Relaxed structures: In2Te5

In In2Te5, a fraction x of the In atoms was replaced by Ga. Every composition used one cell of 14 atoms with 4 of these sites, and the atoms and the lattice relaxed.

In3GaTe10 (Cm), relaxed in rVV10:
{"group": "Cm", "cell": {"a": 16.655, "b": 4.378, "c": 13.562, "beta": 90.52}, "sites": [["Ga", "2a", 0.0014, 0, 0.0022], ["In", "2a", 0.1161, 0.5, 0.3331], ["In", "2a", 0.3854, 0, 0.8357], ["In", "2a", 0.499, 0.5, 0.5086], ["Te", "2a", 0.0078, 0, 0.2915], ["Te", "2a", 0.1073, 0.5, 0.5507], ["Te", "2a", 0.1517, 0, 0.0671], ["Te", "2a", 0.1904, 0.5, 0.9145], ["Te", "2a", 0.2283, 0, 0.7604], ["Te", "2a", 0.2724, 0.5, 0.2566], ["Te", "2a", 0.3076, 0, 0.4118], ["Te", "2a", 0.3389, 0.5, 0.57], ["Te", "2a", 0.4076, 0, 0.0506], ["Te", "2a", 0.4939, 0.5, 0.7978]]}

InGaTe5 (Cmc21), relaxed in rVV10:
{"group": "Cmc2_1", "cell": {"a": 4.341, "b": 16.574, "c": 13.587}, "sites": [["Ga", "4a", 0, 0.1121, 0.3376], ["In", "4a", 0, 0.4996, 0.5089], ["Te", "4a", 0, 0.1108, 0.5417], ["Te", "4a", 0, 0.197, 0.9122], ["Te", "4a", 0, 0.2599, 0.2619], ["Te", "4a", 0, 0.3389, 0.5701], ["Te", "4a", 0, 0.4838, 0.793]]}

InGa3Te10 (Cm), relaxed in rVV10:
{"group": "Cm", "cell": {"a": 16.399, "b": 4.303, "c": 13.552, "beta": 90.98}, "sites": [["Ga", "2a", 0.0016, 0, 0.4983], ["Ga", "2a", 0.1119, 0.5, 0.6603], ["Ga", "2a", 0.387, 0, 0.1635], ["In", "2a", 0.4982, 0.5, 0.9929], ["Te", "2a", 0.014, 0, 0.7014], ["Te", "2a", 0.0999, 0.5, 0.4572], ["Te", "2a", 0.1581, 0, 0.9274], ["Te", "2a", 0.1949, 0.5, 0.0875], ["Te", "2a", 0.2388, 0, 0.2398], ["Te", "2a", 0.2614, 0.5, 0.7366], ["Te", "2a", 0.3066, 0, 0.5854], ["Te", "2a", 0.3498, 0.5, 0.4316], ["Te", "2a", 0.3851, 0, 0.9587], ["Te", "2a", 0.485, 0.5, 0.2088]]}

Ga2Te5 (Cmc21), relaxed in r2SCAN+D3(BJ):
{"group": "Cmc2_1", "cell": {"a": 4.167, "b": 16.09, "c": 13.537}, "sites": [["Ga", "4a", 0, 0.1126, 0.3403], ["Ga", "4a", 0, 0.4963, 0.9973], ["Te", "4a", 0, 0.1023, 0.5389], ["Te", "4a", 0, 0.1922, 0.9161], ["Te", "4a", 0, 0.2601, 0.2662], ["Te", "4a", 0, 0.3554, 0.5673], ["Te", "4a", 0, 0.4861, 0.7992]]}
